Relaxed structures: ZrSnPtS6

In ZrSnPtS6, every Sn atom was replaced by W or Pb. Each began in the structure of ZrSnPtS6, and the atoms and the lattice relaxed within its symmetry.

ZrSnPtS6 (P3m1), relaxed in r2SCAN+rVV10+SOC:
{"group": "P3m1", "cell": {"a": 3.621, "c": 17.025}, "sites": [["Pt", "1a", 0, 0, 0.3342], ["S", "1b", "1/3", "2/3", 0.0943], ["S", "1b", "1/3", "2/3", 0.4042], ["S", "1b", "1/3", "2/3", 0.7446], ["S", "1c", "2/3", "1/3", 0.2642], ["S", "1c", "2/3", "1/3", 0.5721], ["S", "1c", "2/3", "1/3", 0.9206], ["Sn", "1a", 0, 0, 0.0075], ["Zr", "1a", 0, 0, 0.6584]]}

ZrWPtS6 (P3m1), unstable to distortion according to a learned potential, relaxed in rVV10:
{"group": "P3m1", "cell": {"a": 3.544, "c": 16.855}, "sites": [["Pt", "1a", 0, 0, 0.3295], ["S", "1b", "1/3", "2/3", 0.0915], ["S", "1b", "1/3", "2/3", 0.4058], ["S", "1b", "1/3", "2/3", 0.7546], ["S", "1c", "2/3", "1/3", 0.2534], ["S", "1c", "2/3", "1/3", 0.5724], ["S", "1c", "2/3", "1/3", 0.9223], ["W", "1a", 0, 0, 0.0069], ["Zr", "1a", 0, 0, 0.6635]]}

ZrPbPtS6 (P3m1), relaxed in rVV10:
{"group": "P3m1", "cell": {"a": 3.729, "c": 16.679}, "sites": [["Pb", "1a", 0, 0, 0.0112], ["Pt", "1a", 0, 0, 0.3326], ["S", "1b", "1/3", "2/3", 0.109], ["S", "1b", "1/3", "2/3", 0.4039], ["S", "1b", "1/3", "2/3", 0.7428], ["S", "1c", "2/3", "1/3", 0.2614], ["S", "1c", "2/3", "1/3", 0.5691], ["S", "1c", "2/3", "1/3", 0.9139], ["Zr", "1a", 0, 0, 0.6561]]}

ZrPbPtS6 (P3m1), relaxed in r2SCAN+rVV10+SOC:
{"group": "P3m1", "cell": {"a": 3.661, "c": 16.921}, "sites": [["Pb", "1a", 0, 0, 0.0098], ["Pt", "1a", 0, 0, 0.3336], ["S", "1b", "1/3", "2/3", 0.1034], ["S", "1b", "1/3", "2/3", 0.4029], ["S", "1b", "1/3", "2/3", 0.7422], ["S", "1c", "2/3", "1/3", 0.2645], ["S", "1c", "2/3", "1/3", 0.5708], ["S", "1c", "2/3", "1/3", 0.9163], ["Zr", "1a", 0, 0, 0.6565]]}

ZrPbPtS6 (P3m1), held on the lattice of ZrSnPtS6, relaxed in r2SCAN+rVV10:
{"group": "P3m1", "cell": {"a": 3.622, "c": 17.005}, "sites": [["Pb", "1a", 0, 0, 0.0089], ["Pt", "1a", 0, 0, 0.3343], ["S", "1b", "1/3", "2/3", 0.1031], ["S", "1b", "1/3", "2/3", 0.4043], ["S", "1b", "1/3", "2/3", 0.7429], ["S", "1c", "2/3", "1/3", 0.2645], ["S", "1c", "2/3", "1/3", 0.5704], ["S", "1c", "2/3", "1/3", 0.9149], ["Zr", "1a", 0, 0, 0.6567]]}

ZrPbPtS6 (P3m1), held on the lattice of ZrSnPtS6, relaxed in rVV10:
{"group": "P3m1", "cell": {"a": 3.682, "c": 16.786}, "sites": [["Pb", "1a", 0, 0, 0.01], ["Pt", "1a", 0, 0, 0.3334], ["S", "1b", "1/3", "2/3", 0.1081], ["S", "1b", "1/3", "2/3", 0.4056], ["S", "1b", "1/3", "2/3", 0.7439], ["S", "1c", "2/3", "1/3", 0.2613], ["S", "1c", "2/3", "1/3", 0.5688], ["S", "1c", "2/3", "1/3", 0.9125], ["Zr", "1a", 0, 0, 0.6564]]}
